Relaxed structures: WMoS4

A uniaxial stress strained WMoS4 along [0001]. Positive strain is tensile. The atoms and the rest of the lattice relaxed, so that the only stress is the imposed one.

WMoS4 (P-6m2), +0.5% uniaxial strain along [0001], relaxed in r2SCAN+D3(BJ) (VASP):
{"group": "P-6m2", "cell": {"a": 3.168, "c": 12.42}, "sites": [["Mo", "1a", 0, 0, 0], ["S", "2g", 0, 0, 0.3742], ["S", "2h", "1/3", "2/3", 0.1252], ["W", "1d", "1/3", "2/3", 0.5]]}

WMoS4 (P-6m2), +0.5% uniaxial strain along [0001], relaxed in rev-vdW-DF2 (VASP):
{"group": "P-6m2", "cell": {"a": 3.168, "c": 12.423}, "sites": [["Mo", "1a", 0, 0, 0], ["S", "2g", 0, 0, 0.3729], ["S", "2h", "1/3", "2/3", 0.1263], ["W", "1d", "1/3", "2/3", 0.5]]}

WMoS4 (P-6m2), +1% uniaxial strain along [0001], relaxed in r2SCAN+D3(BJ) (VASP):
{"group": "P-6m2", "cell": {"a": 3.168, "c": 12.482}, "sites": [["Mo", "1a", 0, 0, 0], ["S", "2g", 0, 0, 0.3748], ["S", "2h", "1/3", "2/3", 0.1246], ["W", "1d", "1/3", "2/3", 0.5]]}

WMoS4 (P-6m2), +1% uniaxial strain along [0001], relaxed in rev-vdW-DF2 (VASP):
{"group": "P-6m2", "cell": {"a": 3.167, "c": 12.485}, "sites": [["Mo", "1a", 0, 0, 0], ["S", "2g", 0, 0, 0.3735], ["S", "2h", "1/3", "2/3", 0.1257], ["W", "1d", "1/3", "2/3", 0.5]]}

WMoS4 (P-6m2), +1.5% uniaxial strain along [0001], relaxed in r2SCAN+D3(BJ) (VASP):
{"group": "P-6m2", "cell": {"a": 3.167, "c": 12.543}, "sites": [["Mo", "1a", 0, 0, 0], ["S", "2g", 0, 0, 0.3754], ["S", "2h", "1/3", "2/3", 0.124], ["W", "1d", "1/3", "2/3", 0.5]]}

WMoS4 (P-6m2), +1.5% uniaxial strain along [0001], relaxed in rev-vdW-DF2 (VASP):
{"group": "P-6m2", "cell": {"a": 3.167, "c": 12.547}, "sites": [["Mo", "1a", 0, 0, 0], ["S", "2g", 0, 0, 0.374], ["S", "2h", "1/3", "2/3", 0.1252], ["W", "1d", "1/3", "2/3", 0.5]]}

WMoS4 (P-6m2), +1.5% uniaxial strain along [0001], relaxed in LDA (GPAW):
{"group": "P-6m2", "cell": {"a": 3.12, "c": 12.264}, "sites": [["Mo", "1a", 0, 0, 0], ["S", "2g", 0, 0, 0.3726], ["S", "2h", "1/3", "2/3", 0.1266], ["W", "1d", "1/3", "2/3", 0.5]]}

WMoS4 (P-6m2), +1.5% uniaxial strain along [0001], other dimensions held, relaxed in r2SCAN+D3(BJ) (VASP):
{"group": "P-6m2", "cell": {"a": 3.169, "c": 12.543}, "sites": [["Mo", "1a", 0, 0, 0], ["S", "2g", 0, 0, 0.3754], ["S", "2h", "1/3", "2/3", 0.124], ["W", "1d", "1/3", "2/3", 0.5]]}

WMoS4 (P-6m2), +1.5% uniaxial strain along [0001], other dimensions held, relaxed in rev-vdW-DF2 (VASP):
{"group": "P-6m2", "cell": {"a": 3.169, "c": 12.547}, "sites": [["Mo", "1a", 0, 0, 0], ["S", "2g", 0, 0, 0.3741], ["S", "2h", "1/3", "2/3", 0.1251], ["W", "1d", "1/3", "2/3", 0.5]]}
